Relaxed structures: Ta2Nb4C3N3

One point defect at a time was put into Ta2Nb4C3N3: Nb vacancy (site 1 of 2); C interstitial. The perfect cell has 48 atoms. Its lattice was held, and the atoms relaxed.

A neutral Nb vacancy (site 1 of 2) in Ta2Nb4C3N3 (P-3m1), 48-atom cell, relaxed in r2SCAN:
{"group": "P3m1", "cell": {"a": 6.294, "c": 15.46}, "sites": [["C", "1a", 0, 0, 0.834], ["C", "1b", "1/3", "2/3", 0.5004], ["C", "1c", "2/3", "1/3", 0.1642], ["C", "3d", 0.1664, 0.3329, 0.165], ["C", "3d", 0.3332, 0.1666, 0.5028], ["C", "3d", 0.5024, 0.0047, 0.8337], ["N", "1a", 0, 0, 0.3319], ["N", "1b", "1/3", "2/3", 0.9986], ["N", "1c", "2/3", "1/3", 0.6685], ["N", "3d", 0.0034, 0.5017, 0.3342], ["N", "3d", 0.1739, 0.3478, 0.6702], ["N", "3d", 0.334, 0.167, 0.0001], ["Nb", "1b", "1/3", "2/3", 0.2461], ["Nb", "1b", "1/3", "2/3", 0.758], ["Nb", "1c", "2/3", "1/3", 0.4136], ["Nb", "3d", 0.1589, 0.3178, 0.4261], ["Nb", "3d", 0.3172, 0.1586, 0.7502], ["Nb", "3d", 0.3383, 0.1692, 0.2447], ["Nb", "3d", 0.5041, 0.0081, 0.5776], ["Ta", "1a", 0, 0, 0.0897], ["Ta", "1c", "2/3", "1/3", 0.9077], ["Ta", "3d", 0.1636, 0.3272, 0.9089], ["Ta", "3d", 0.5008, 0.0015, 0.0898]]}

A neutral Nb vacancy (site 1 of 2) in Ta2Nb4C3N3 (P-3m1), 48-atom cell, relaxed in PBEsol:
{"group": "P3m1", "cell": {"a": 6.256, "c": 15.341}, "sites": [["C", "1a", 0, 0, 0.8331], ["C", "1b", "1/3", "2/3", 0.5002], ["C", "1c", "2/3", "1/3", 0.165], ["C", "3d", 0.1664, 0.3327, 0.166], ["C", "3d", 0.3312, 0.1656, 0.503], ["C", "3d", 0.502, 0.0041, 0.8329], ["N", "1a", 0, 0, 0.3326], ["N", "1b", "1/3", "2/3", 0.9988], ["N", "1c", "2/3", "1/3", 0.6681], ["N", "3d", 0.0042, 0.5021, 0.3344], ["N", "3d", 0.1732, 0.3464, 0.6691], ["N", "3d", 0.3339, 0.167, 0.0001], ["Nb", "1b", "1/3", "2/3", 0.247], ["Nb", "1b", "1/3", "2/3", 0.7566], ["Nb", "1c", "2/3", "1/3", 0.4141], ["Nb", "3d", 0.1601, 0.3202, 0.4251], ["Nb", "3d", 0.32, 0.16, 0.7497], ["Nb", "3d", 0.3384, 0.1692, 0.246], ["Nb", "3d", 0.5032, 0.0063, 0.5783], ["Ta", "1a", 0, 0, 0.0889], ["Ta", "1c", "2/3", "1/3", 0.9085], ["Ta", "3d", 0.1641, 0.3283, 0.9095], ["Ta", "3d", 0.5006, 0.0011, 0.0891]]}

A neutral C interstitial in Ta2Nb4C3N3 (P-3m1), 48-atom cell, relaxed in r2SCAN:
49
Lattice="3.147 -5.4507 0 3.147 5.4507 0 0 0 15.4602" pbc="T T T"
N 1.589 -2.732 0.041
N 0.018 -0.011 0.02
N 3.16 -0.011 0.041
N 1.606 2.706 0.035
Ta 3.172 -1.831 1.403
Ta 1.592 0.89 1.406
Ta 4.751 0.89 1.412
Ta 3.173 3.626 1.406
C 1.596 -0.922 2.549
C 3.172 1.802 2.542
C 3.171 -3.642 2.55
C 4.74 -0.925 2.551
Nb 1.594 -2.734 3.752
Nb 0.018 -0.01 3.763
Nb 3.164 -0.014 3.752
Nb 1.6 2.71 3.752
N 3.163 -1.826 5.108
N 1.595 0.89 5.128
N 4.755 0.889 5.116
N 3.174 3.625 5.128
Nb 3.184 1.795 6.413
Nb 3.158 -3.607 6.485
Nb 1.62 -0.934 6.532
Nb 4.703 -0.931 6.484
C 6.29 0.003 7.618
C 1.605 -2.742 7.686
C 3.177 -0.017 7.686
C 1.607 2.707 7.662
Nb 3.178 -1.833 8.946
Nb 4.682 0.931 8.884
Nb 1.662 0.956 8.856
Nb 3.152 3.535 8.856
N 0.649 -0.373 10.009
N 3.129 -3.515 10.335
N 4.609 -0.952 10.336
C 1.756 -1.016 10.393
N 3.152 1.813 10.359
Nb 1.67 -2.753 11.728
Nb 4.698 -2.714 11.719
Nb 3.219 -0.072 11.728
Nb 6.262 0.018 11.847
C 3.152 -1.821 12.953
C 1.597 0.905 12.965
C 4.732 0.901 13.026
C 3.161 3.615 12.965
Ta 3.153 -3.577 14.138
Ta 1.599 -0.923 14.116
Ta 4.673 -0.943 14.138
Ta 3.155 1.811 14.113

A neutral C interstitial in Ta2Nb4C3N3 (P-3m1), 48-atom cell, relaxed in PBEsol:
49
Lattice="3.1281 -5.418 0 3.1281 5.418 0 0 0 15.3409" pbc="T T T"
N 1.574 -2.714 0.043
N 0.015 -0.009 0.026
N 3.137 -0.007 0.043
N 1.594 2.692 0.042
Ta 3.153 -1.821 1.378
Ta 1.582 0.886 1.384
Ta 4.72 0.887 1.389
Ta 3.152 3.605 1.384
C 3.151 -3.62 2.543
C 1.589 -0.917 2.541
C 4.711 -0.919 2.543
C 3.151 1.793 2.532
Nb 1.582 -2.722 3.743
Nb 0.02 -0.012 3.748
Nb 3.148 -0.009 3.743
Nb 1.59 2.694 3.741
N 3.146 -1.816 5.071
N 1.584 0.879 5.092
N 4.731 0.881 5.079
N 3.159 3.607 5.092
Nb 3.168 1.783 6.349
Nb 3.145 -3.598 6.415
Nb 4.688 -0.924 6.415
Nb 1.613 -0.93 6.469
C 1.602 -2.734 7.624
C 0.01 -0.005 7.566
C 3.169 -0.019 7.625
C 1.598 2.69 7.59
Nb 4.678 0.912 8.823
Nb 1.664 0.952 8.79
Nb 3.138 3.502 8.791
Nb 3.17 -1.829 8.878
N 0.624 -0.358 9.916
N 3.112 -3.499 10.256
C 1.733 -1.002 10.291
N 4.587 -0.945 10.258
N 3.139 1.799 10.276
Nb 1.637 -2.734 11.634
Nb 4.675 -2.7 11.614
Nb 3.186 -0.052 11.634
Nb 6.213 0.024 11.749
C 3.134 -1.811 12.846
C 1.579 0.903 12.856
C 4.696 0.9 12.918
C 3.135 3.598 12.856
Ta 3.132 -3.562 14.046
Ta 1.583 -0.914 14.018
Ta 4.649 -0.933 14.046
Ta 3.126 1.806 14.022
